Relaxed structures: Zr6InC

Films of Zr6InC with (11-20) faces were cut to different thicknesses. Each has the bulk's composition, and bare surfaces. Indices refer to the conventional cell of the ordered crystal (R-3). The in-plane lattice was held at the bulk's, and all atoms relaxed.

Zr6InC (R-3), relaxed in PBEsol:
{"group": "R-3", "cell": {"a": 8.515, "c": 7.747}, "sites": [["C", "3b", 0, 0, 0.5], ["In", "3a", 0, 0, 0], ["Zr", "18f", 0.069, 0.825, 0.663]]}

The (11-20) surface of Zr6InC (R-3), 4.3 Å film, relaxed in r2SCAN:
8
Lattice="5.6284 -0.0135 0 -1.9965 6.9313 0 0 0 16.5694" pbc="T T F"
Zr 3.776 0.982 6.663
Zr -1.04 6.449 7.147
Zr 1.849 4.988 7.696
C 2.814 -0.007 8.285
In -0.998 3.466 8.285
Zr 1.783 1.93 8.874
Zr 4.672 0.469 9.422
Zr -0.144 5.936 9.906

The (11-20) surface of Zr6InC (R-3), 4.3 Å film, relaxed in PBEsol:
8
Lattice="5.553 0.001 0 -1.952 6.8578 0 0 0 16.5694" pbc="T T F"
Zr 3.731 0.981 6.675
Zr -1.018 6.383 7.157
Zr 1.819 4.929 7.696
C 2.776 0.001 8.285
In -0.976 3.429 8.285
Zr 1.783 1.929 8.873
Zr 4.619 0.476 9.413
Zr -0.13 5.878 9.894

The (11-20) surface of Zr6InC (R-3), 8.5 Å film, relaxed in r2SCAN:
16
Lattice="5.6284 -0.0135 0 -1.9965 6.9313 0 0 0 20.8274" pbc="T T F"
Zr 3.777 0.901 6.671
Zr -1.05 6.337 7.202
Zr 1.793 4.99 7.735
In 4.618 3.433 8.226
C 0.781 6.91 8.311
Zr 1.737 1.968 8.748
Zr 4.6 0.512 9.597
Zr -0.179 5.994 10.165
Zr 2.813 4.389 10.662
Zr 0.03 2.94 11.231
Zr 2.893 1.484 12.079
C 1.853 3.473 12.516
In 0.012 0.019 12.601
Zr 0.841 5.394 13.093
Zr 3.683 4.046 13.625
Zr 0.854 2.551 14.156

The (11-20) surface of Zr6InC (R-3), 8.5 Å film, relaxed in PBEsol:
16
Lattice="5.553 0.001 0 -1.952 6.8578 0 0 0 20.8274" pbc="T T F"
Zr 3.715 0.891 6.718
Zr -1.021 6.279 7.258
Zr 1.781 4.927 7.751
In -0.968 3.403 8.238
C 0.803 6.828 8.366
Zr 1.755 1.957 8.797
Zr 4.569 0.517 9.606
Zr -0.158 5.917 10.186
Zr 2.783 4.371 10.642
Zr 0.008 2.912 11.221
Zr 2.822 1.473 12.03
C 1.822 3.46 12.462
In -0.008 0.026 12.589
Zr 0.844 5.36 13.077
Zr 3.646 4.009 13.569
Zr 0.862 2.539 14.109

The (11-20) surface of Zr6InC (R-3), 12.8 Å film, relaxed in r2SCAN:
24
Lattice="5.6284 -0.0135 0 -1.9965 6.9313 0 0 0 25.0854" pbc="T T F"
Zr 3.794 0.912 6.646
Zr -1.048 6.344 7.136
Zr 1.827 5.001 7.731
In 4.597 3.437 8.204
C 0.782 6.921 8.272
Zr 1.672 1.966 8.679
Zr 4.567 0.528 9.588
Zr -0.25 6.012 10.064
Zr 2.82 4.317 10.69
Zr 0.057 2.939 11.225
Zr 2.825 1.484 12.095
In 0 0 12.543
C 1.816 3.459 12.543
Zr 0.807 5.434 12.991
Zr 3.575 3.979 13.861
Zr 0.812 2.601 14.395
Zr 3.882 0.906 15.021
Zr -0.935 6.389 15.497
Zr 1.96 4.951 16.407
C 2.85 -0.003 16.813
In -0.965 3.481 16.882
Zr 1.805 1.916 17.354
Zr 4.68 0.574 17.949
Zr -0.162 6.006 18.439

The (11-20) surface of Zr6InC (R-3), 12.8 Å film, relaxed in PBEsol:
24
Lattice="5.553 0.001 0 -1.952 6.8578 0 0 0 25.0854" pbc="T T F"
Zr 3.742 0.919 6.721
Zr -1.013 6.295 7.222
Zr 1.818 4.95 7.764
In 4.564 3.418 8.258
C 0.809 6.851 8.349
Zr 1.7 1.966 8.767
Zr 4.549 0.538 9.622
Zr -0.208 5.928 10.113
Zr 2.773 4.319 10.706
Zr 0.039 2.914 11.267
Zr 2.78 1.471 12.07
In 0 0 12.543
C 1.801 3.429 12.543
Zr 0.821 5.388 13.015
Zr 3.562 3.945 13.818
Zr 0.828 2.54 14.38
Zr 3.809 0.931 14.973
Zr -0.948 6.321 15.464
Zr 1.901 4.893 16.318
C 2.792 0.007 16.737
In -0.963 3.441 16.827
Zr 1.783 1.909 17.322
Zr 4.614 0.563 17.864
Zr -0.14 5.94 18.364
